Relaxed structures: BaMgCu

Films of BaMgCu were cut with (100) or (101) faces. Each has the bulk's composition, and bare surfaces. Indices refer to the conventional cell of the ordered crystal (P4/nmm). The in-plane lattice was held at the bulk's, and all atoms relaxed.

The (100) surface of BaMgCu (P4/nmm), 10.8 Å film, relaxed in r2SCAN (VASP):
15
Lattice="4.3586 0 0 0 9.5927 0 0 0 21.6758" pbc="T T F"
Mg 2.179 0.121 6.485
Ba 0 6.564 6.496
Cu 0 1.68 6.738
Cu 2.179 7.881 8.531
Ba 2.179 3.069 8.734
Mg 0 9.536 8.682
Cu 0 1.566 10.838
Ba 0 6.562 10.838
Mg 2.179 9.531 10.838
Ba 2.179 3.069 12.942
Mg 0 9.536 12.994
Cu 2.179 7.881 13.145
Cu 0 1.68 14.938
Mg 2.179 0.121 15.191
Ba 0 6.564 15.18

The (100) surface of BaMgCu (P4/nmm), 10.8 Å film, relaxed in PBEsol (VASP):
15
Lattice="4.3377 0 0 0 9.0316 0 0 0 21.6758" pbc="T T F"
Mg 2.169 0.15 6.466
Ba 0 6.003 6.513
Cu 0 1.771 6.766
Cu 2.169 7.299 8.525
Mg 0 8.975 8.657
Ba 2.169 2.971 8.778
Cu 0 1.553 10.838
Ba 0 6.107 10.838
Mg 2.169 8.955 10.838
Ba 2.169 2.971 12.898
Mg 0 8.975 13.019
Cu 2.169 7.299 13.151
Cu 0 1.771 14.91
Mg 2.169 0.15 15.21
Ba 0 6.003 15.163

The (101) surface of BaMgCu (P4/nmm), 7.8 Å film, relaxed in r2SCAN (VASP):
12
Lattice="10.5341 0 0 0 4.3586 0 0 0 20.3108" pbc="T T F"
Cu 8.057 0 6.714
Mg 9.44 2.179 7.207
Ba 5.823 2.179 7.776
Ba 1.633 0 8.579
Mg 8.555 0 9.236
Cu 10.073 2.179 9.869
Cu 6.058 0 10.442
Mg 7.575 2.179 11.074
Ba 3.964 2.179 11.731
Ba 10.308 0 12.535
Mg 6.691 0 13.103
Cu 8.074 2.179 13.596

The (101) surface of BaMgCu (P4/nmm), 7.8 Å film, relaxed in PBEsol (VASP):
12
Lattice="10.0193 0 0 0 4.3377 0 0 0 20.3108" pbc="T T F"
Cu 7.744 0 6.745
Mg 9.131 2.169 7.249
Ba 5.569 2.169 7.76
Ba 1.713 0 8.632
Mg 8.195 0 9.271
Cu 9.732 2.169 9.967
Cu 5.61 0 10.343
Mg 7.147 2.169 11.04
Ba 3.61 2.169 11.679
Ba 9.774 0 12.551
Mg 6.211 0 13.062
Cu 7.599 2.169 13.565
